Relaxed structures: Pb3O4

In Pb3O4, one Pb atom in 12 (site 1 of 2) was replaced by Al, P or Sn. All runs used one cell of 28 atoms, in which the atoms and the lattice relaxed.

Pb3O4 (Pbam), relaxed in SCAN+rVV10 (VASP):
{"group": "Pbam", "cell": {"a": 6.792, "b": 9.84, "c": 3.442}, "sites": [["O", "4g", 0.1463, 0.1947, 0], ["O", "4h", 0.1647, 0.9109, 0.5], ["Pb", "2a", 0, 0, 0], ["Pb", "4h", 0.0123, 0.6865, 0.5]]}

Pb3O4 (Pbam), relaxed in HISS (our DFT code):
{"group": "Pbam", "cell": {"a": 7.087, "b": 9.849, "c": 3.404}, "sites": [["O", "4g", 0.1524, 0.1852, 0], ["O", "4h", 0.1453, 0.9057, 0.5], ["Pb", "2a", 0, 0, 0], ["Pb", "4h", 0.0351, 0.3102, 0.5]]}

Al substituting for Pb (site 1 of 2) in Pb3O4 (Pbam), 1 in 12, relaxed in r2SCAN (our DFT code) (doubtful):
{"group": "C2/m", "cell": {"a": 13.78, "b": 6.756, "c": 9.774, "beta": 91.35}, "sites": [["Al", "2a", 0, 0, 0], ["O", "4i", 0.0734, 0, 0.8361], ["O", "4i", 0.0785, 0.5, 0.8128], ["O", "4i", 0.1672, 0.5, 0.3033], ["O", "4i", 0.1725, 0, 0.307], ["O", "8j", 0.0739, 0.2302, 0.0865], ["O", "8j", 0.1733, 0.246, 0.5941], ["Pb", "2b", 0, 0.5, 0], ["Pb", "4i", 0.2468, 0.5, 0.4996], ["Pb", "8j", 0.0075, 0.2396, 0.6992], ["Pb", "8j", 0.2366, 0.2494, 0.1802]]}

Al substituting for Pb (site 1 of 2) in Pb3O4 (Pbam), 1 in 12, relaxed in PBEsol (our DFT code):
{"group": "C2/m", "cell": {"a": 13.229, "b": 6.744, "c": 9.814, "beta": 90.53}, "sites": [["Al", "2a", 0, 0, 0], ["O", "4i", 0.0734, 0, 0.8315], ["O", "4i", 0.0777, 0.5, 0.8069], ["O", "4i", 0.171, 0.5, 0.3004], ["O", "4i", 0.1772, 0, 0.3029], ["O", "8j", 0.0801, 0.2302, 0.0807], ["O", "8j", 0.1658, 0.2455, 0.5897], ["Pb", "2b", 0, 0.5, 0], ["Pb", "4i", 0.2467, 0.5, 0.5], ["Pb", "8j", 0.0099, 0.2398, 0.3005], ["Pb", "8j", 0.2419, 0.249, 0.8197]]}

Al substituting for Pb (site 1 of 2) in Pb3O4 (Pbam), 1 in 12, relaxed in SCAN+rVV10 (VASP):
{"group": "C2/m", "cell": {"a": 13.345, "b": 6.73, "c": 9.745, "beta": 90.98}, "sites": [["Al", "2a", 0, 0, 0], ["O", "4i", 0.0732, 0, 0.8324], ["O", "4i", 0.0775, 0.5, 0.8075], ["O", "4i", 0.1702, 0.5, 0.2997], ["O", "4i", 0.1767, 0, 0.303], ["O", "8j", 0.0783, 0.2291, 0.0823], ["O", "8j", 0.1673, 0.2454, 0.5898], ["Pb", "2b", 0, 0.5, 0], ["Pb", "4i", 0.2466, 0.5, 0.4997], ["Pb", "8j", 0.0036, 0.2393, 0.3032], ["Pb", "8j", 0.2494, 0.2497, 0.8221]]}

Al substituting for Pb (site 1 of 2) in Pb3O4 (Pbam), 1 in 12, relaxed in HSE06 (our DFT code):
{"group": "C2/m", "cell": {"a": 14.246, "b": 6.748, "c": 9.694, "beta": 91.38}, "sites": [["Al", "2a", 0, 0, 0], ["O", "4i", 0.0744, 0, 0.8397], ["O", "4i", 0.0793, 0.5, 0.8177], ["O", "4i", 0.1654, 0.5, 0.3081], ["O", "4i", 0.1694, 0, 0.3116], ["O", "8j", 0.0688, 0.2326, 0.0908], ["O", "8j", 0.1794, 0.2469, 0.5979], ["Pb", "2b", 0, 0.5, 0], ["Pb", "4i", 0.2474, 0.5, 0.4996], ["Pb", "8j", 0.0196, 0.2395, 0.7], ["Pb", "8j", 0.2225, 0.2487, 0.1807]]}

P substituting for Pb (site 1 of 2) in Pb3O4 (Pbam), 1 in 12, spin-polarized, relaxed in r2SCAN (our DFT code) (doubtful):
{"group": "C2/m", "cell": {"a": 13.817, "b": 6.782, "c": 9.731, "beta": 91.75}, "sites": [["O", "4i", 0.0733, 0, 0.8559], ["O", "4i", 0.0799, 0.5, 0.8002], ["O", "4i", 0.1605, 0.5, 0.3003], ["O", "4i", 0.178, 0, 0.3094], ["O", "8j", 0.0704, 0.1862, 0.0794], ["O", "8j", 0.1736, 0.2379, 0.5954], ["P", "2a", 0, 0, 0], ["Pb", "2b", 0, 0.5, 0], ["Pb", "4i", 0.2415, 0.5, 0.4989], ["Pb", "8j", 0.0065, 0.2352, 0.6991], ["Pb", "8j", 0.2395, 0.2471, 0.1817]]}

P substituting for Pb (site 1 of 2) in Pb3O4 (Pbam), 1 in 12, spin-polarized, relaxed in PBEsol (our DFT code):
{"group": "C2/m", "cell": {"a": 13.407, "b": 6.765, "c": 9.706, "beta": 90.57}, "sites": [["O", "4i", 0.0716, 0, 0.8493], ["O", "4i", 0.0785, 0.5, 0.7943], ["O", "4i", 0.1643, 0.5, 0.2979], ["O", "4i", 0.1829, 0, 0.3049], ["O", "8j", 0.0754, 0.1861, 0.0736], ["O", "8j", 0.1668, 0.2366, 0.592], ["P", "2a", 0, 0, 0], ["Pb", "2b", 0, 0.5, 0], ["Pb", "4i", 0.2411, 0.5, 0.4996], ["Pb", "8j", 0.0103, 0.2356, 0.3018], ["Pb", "8j", 0.2398, 0.2515, 0.8189]]}

P substituting for Pb (site 1 of 2) in Pb3O4 (Pbam), 1 in 12, spin-polarized, relaxed in SCAN+rVV10 (VASP):
{"group": "C2/m", "cell": {"a": 13.476, "b": 6.76, "c": 9.656, "beta": 91.34}, "sites": [["O", "4i", 0.0722, 0, 0.8512], ["O", "4i", 0.0797, 0.5, 0.7953], ["O", "4i", 0.1622, 0.5, 0.2968], ["O", "4i", 0.1817, 0, 0.3057], ["O", "8j", 0.0739, 0.1857, 0.0761], ["O", "8j", 0.1688, 0.2363, 0.5924], ["P", "2a", 0, 0, 0], ["Pb", "2b", 0, 0.5, 0], ["Pb", "4i", 0.2406, 0.5, 0.4987], ["Pb", "8j", 0.0031, 0.2355, 0.3044], ["Pb", "8j", 0.2485, 0.2521, 0.8213]]}

Sn substituting for Pb (site 1 of 2) in Pb3O4 (Pbam), 1 in 12, relaxed in r2SCAN (our DFT code):
{"group": "C2/m", "cell": {"a": 13.901, "b": 6.83, "c": 9.897, "beta": 90.35}, "sites": [["O", "4i", 0.0741, 0.5, 0.8109], ["O", "4i", 0.0743, 0, 0.8198], ["O", "4i", 0.1725, 0.5, 0.3073], ["O", "4i", 0.1746, 0, 0.3093], ["O", "8j", 0.0766, 0.2387, 0.0882], ["O", "8j", 0.1721, 0.2486, 0.593], ["Pb", "2b", 0, 0.5, 0], ["Pb", "4i", 0.2489, 0.5, 0.4996], ["Pb", "8j", 0.0042, 0.2459, 0.6921], ["Pb", "8j", 0.2441, 0.2496, 0.1871], ["Sn", "2a", 0, 0, 0]]}

Sn substituting for Pb (site 1 of 2) in Pb3O4 (Pbam), 1 in 12, relaxed in PBEsol (our DFT code):
{"group": "C2/m", "cell": {"a": 13.587, "b": 6.826, "c": 9.877, "beta": 90.22}, "sites": [["O", "4i", 0.0737, 0.5, 0.8078], ["O", "4i", 0.074, 0, 0.8171], ["O", "4i", 0.1736, 0.5, 0.3047], ["O", "4i", 0.1757, 0, 0.3066], ["O", "8j", 0.0803, 0.2392, 0.0858], ["O", "8j", 0.1681, 0.2486, 0.5907], ["Pb", "2b", 0, 0.5, 0], ["Pb", "4i", 0.2489, 0.5, 0.4997], ["Pb", "8j", 0.0057, 0.246, 0.3084], ["Pb", "8j", 0.2453, 0.2502, 0.8134], ["Sn", "2a", 0, 0, 0]]}

Sn substituting for Pb (site 1 of 2) in Pb3O4 (Pbam), 1 in 12, relaxed in SCAN+rVV10 (VASP):
{"group": "C2/m", "cell": {"a": 13.582, "b": 6.811, "c": 9.805, "beta": 90.28}, "sites": [["O", "4i", 0.0724, 0.5, 0.8065], ["O", "4i", 0.073, 0, 0.8157], ["O", "4i", 0.1743, 0.5, 0.3032], ["O", "4i", 0.1766, 0, 0.3056], ["O", "8j", 0.0806, 0.2384, 0.0852], ["O", "8j", 0.1677, 0.2486, 0.5901], ["Pb", "2b", 0, 0.5, 0], ["Pb", "4i", 0.2487, 0.5, 0.4995], ["Pb", "8j", 0.0055, 0.2457, 0.3117], ["Pb", "8j", 0.246, 0.2503, 0.8163], ["Sn", "2a", 0, 0, 0]]}

Sn substituting for Pb (site 1 of 2) in Pb3O4 (Pbam), 1 in 12, relaxed in HSE06 (our DFT code):
{"group": "C2/m", "cell": {"a": 14.283, "b": 6.813, "c": 9.894, "beta": 90.34}, "sites": [["O", "4i", 0.0762, 0.5, 0.8165], ["O", "4i", 0.0765, 0, 0.8244], ["O", "4i", 0.1704, 0.5, 0.3131], ["O", "4i", 0.1721, 0, 0.3149], ["O", "8j", 0.0714, 0.2397, 0.0918], ["O", "8j", 0.1776, 0.249, 0.5963], ["Pb", "2b", 0, 0.5, 0], ["Pb", "4i", 0.2491, 0.5, 0.4996], ["Pb", "8j", 0.0164, 0.246, 0.6944], ["Pb", "8j", 0.2318, 0.2494, 0.1896], ["Sn", "2a", 0, 0, 0]]}

Sn substituting for Pb (site 1 of 2) in Pb3O4 (Pbam), 1 in 12, relaxed in HISS (our DFT code):
{"group": "C2/m", "cell": {"a": 14.174, "b": 6.745, "c": 9.807, "beta": 90.32}, "sites": [["O", "4i", 0.0754, 0.5, 0.8162], ["O", "4i", 0.0757, 0, 0.8233], ["O", "4i", 0.1714, 0.5, 0.313], ["O", "4i", 0.1731, 0, 0.3147], ["O", "8j", 0.0718, 0.2402, 0.0906], ["O", "8j", 0.1773, 0.249, 0.5947], ["Pb", "2b", 0, 0.5, 0], ["Pb", "4i", 0.2491, 0.5, 0.4996], ["Pb", "8j", 0.0181, 0.2463, 0.6915], ["Pb", "8j", 0.2303, 0.2493, 0.1871], ["Sn", "2a", 0, 0, 0]]}
